Relaxed structures: SrCaTi2O6

In SrCaTi2O6, every Ti atom was replaced by Zr or Hf. Each began in the structure of SrCaTi2O6, and the atoms and the lattice relaxed within its symmetry.

SrCaTi2O6 (Imm2), relaxed in HSE06 (our DFT code):
{"group": "Imm2", "cell": {"a": 5.459, "b": 7.68, "c": 5.485}, "sites": [["Ca", "2a", 0, 0, 0.5136], ["O", "2a", 0, 0, 0.0677], ["O", "2b", 0, 0.5, 0.947], ["O", "8e", 0.2441, 0.2177, 0.7382], ["Sr", "2b", 0, 0.5, 0.5008], ["Ti", "4d", 0, 0.2514, 0.009]]}

SrCaTi2O6 (Imm2), relaxed in HSE03+SOC (our DFT code):
{"group": "Imm2", "cell": {"a": 5.462, "b": 7.683, "c": 5.487}, "sites": [["Ca", "2a", 0, 0, 0.5137], ["O", "2a", 0, 0, 0.0682], ["O", "2b", 0, 0.5, 0.9469], ["O", "8e", 0.244, 0.2176, 0.7384], ["Sr", "2b", 0, 0.5, 0.5007], ["Ti", "4d", 0, 0.2513, 0.0085]]}

SrCaZr2O6 (Imm2), relaxed in HSE06 (our DFT code):
{"group": "Imm2", "cell": {"a": 5.788, "b": 8.079, "c": 5.742}, "sites": [["Ca", "2a", 0, 0, 0.5252], ["O", "2a", 0, 0, 0.1106], ["O", "2b", 0, 0.5, 0.9129], ["O", "8e", 0.2415, 0.1951, 0.7402], ["Sr", "2b", 0, 0.5, 0.4886], ["Zr", "4d", 0, 0.25, 0.001]]}

SrCaZr2O6 (Imm2), relaxed in HSE03+SOC (our DFT code):
{"group": "Imm2", "cell": {"a": 5.79, "b": 8.081, "c": 5.744}, "sites": [["Ca", "2a", 0, 0, 0.5253], ["O", "2a", 0, 0, 0.1107], ["O", "2b", 0, 0.5, 0.9128], ["O", "8e", 0.2415, 0.1951, 0.7402], ["Sr", "2b", 0, 0.5, 0.4885], ["Zr", "4d", 0, 0.25, 0.001]]}

SrCaHf2O6 (Imm2), relaxed in HSE06 (our DFT code):
{"group": "Imm2", "cell": {"a": 5.767, "b": 8.05, "c": 5.724}, "sites": [["Ca", "2a", 0, 0, 0.524], ["Hf", "4d", 0, 0.2499, 0.0008], ["O", "2a", 0, 0, 0.1076], ["O", "2b", 0, 0.5, 0.9154], ["O", "8e", 0.2417, 0.1969, 0.7405], ["Sr", "2b", 0, 0.5, 0.4894]]}

SrCaHf2O6 (Imm2), relaxed in LDA (VASP):
{"group": "Imm2", "cell": {"a": 5.676, "b": 7.922, "c": 5.653}, "sites": [["Ca", "2a", 0, 0, 0.5249], ["Hf", "4d", 0, 0.2496, 0.001], ["O", "2a", 0, 0, 0.1122], ["O", "2b", 0, 0.5, 0.9142], ["O", "8e", 0.2405, 0.1948, 0.7394], ["Sr", "2b", 0, 0.5, 0.4891]]}

SrCaHf2O6 (Imm2), relaxed in HSE03+SOC (our DFT code):
{"group": "Imm2", "cell": {"a": 5.767, "b": 8.05, "c": 5.723}, "sites": [["Ca", "2a", 0, 0, 0.524], ["Hf", "4d", 0, 0.2499, 0.0008], ["O", "2a", 0, 0, 0.1075], ["O", "2b", 0, 0.5, 0.9155], ["O", "8e", 0.2417, 0.197, 0.7405], ["Sr", "2b", 0, 0.5, 0.4895]]}

SrCaZr2O6 (Imm2), held on the lattice of SrCaTi2O6, relaxed in HSE06 (our DFT code):
{"group": "Imm2", "cell": {"a": 5.459, "b": 7.68, "c": 5.486}, "sites": [["Ca", "2a", 0, 0, 0.522], ["O", "2a", 0, 0, 0.1251], ["O", "2b", 0, 0.5, 0.9026], ["O", "8e", 0.2403, 0.1869, 0.7395], ["Sr", "2b", 0, 0.5, 0.4888], ["Zr", "4d", 0, 0.2489, 0.0017]]}

SrCaZr2O6 (Imm2), held on the lattice of SrCaTi2O6, relaxed in PBEsol (our DFT code):
{"group": "Imm2", "cell": {"a": 5.45, "b": 7.661, "c": 5.476}, "sites": [["Ca", "2a", 0, 0, 0.5227], ["O", "2a", 0, 0, 0.1282], ["O", "2b", 0, 0.5, 0.9004], ["O", "8e", 0.2399, 0.1848, 0.7392], ["Sr", "2b", 0, 0.5, 0.4881], ["Zr", "4d", 0, 0.2488, 0.002]]}

SrCaZr2O6 (Imm2), held on the lattice of SrCaTi2O6, relaxed in r2SCAN (our DFT code):
{"group": "Imm2", "cell": {"a": 5.473, "b": 7.696, "c": 5.5}, "sites": [["Ca", "2a", 0, 0, 0.5221], ["O", "2a", 0, 0, 0.1263], ["O", "2b", 0, 0.5, 0.9025], ["O", "8e", 0.2399, 0.1864, 0.7391], ["Sr", "2b", 0, 0.5, 0.489], ["Zr", "4d", 0, 0.2489, 0.0019]]}

SrCaZr2O6 (Imm2), held on the lattice of SrCaTi2O6, relaxed in LDA (VASP):
{"group": "Imm2", "cell": {"a": 5.409, "b": 7.597, "c": 5.436}, "sites": [["Ca", "2a", 0, 0, 0.5233], ["O", "2a", 0, 0, 0.1309], ["O", "2b", 0, 0.5, 0.9004], ["O", "8e", 0.2388, 0.1836, 0.7382], ["Sr", "2b", 0, 0.5, 0.4881], ["Zr", "4d", 0, 0.2484, 0.0023]]}

SrCaZr2O6 (Imm2), held on the lattice of SrCaTi2O6, relaxed in HSE03+SOC (our DFT code):
{"group": "Imm2", "cell": {"a": 5.462, "b": 7.683, "c": 5.487}, "sites": [["Ca", "2a", 0, 0, 0.522], ["O", "2a", 0, 0, 0.1251], ["O", "2b", 0, 0.5, 0.9026], ["O", "8e", 0.2403, 0.1869, 0.7395], ["Sr", "2b", 0, 0.5, 0.4887], ["Zr", "4d", 0, 0.2489, 0.0017]]}
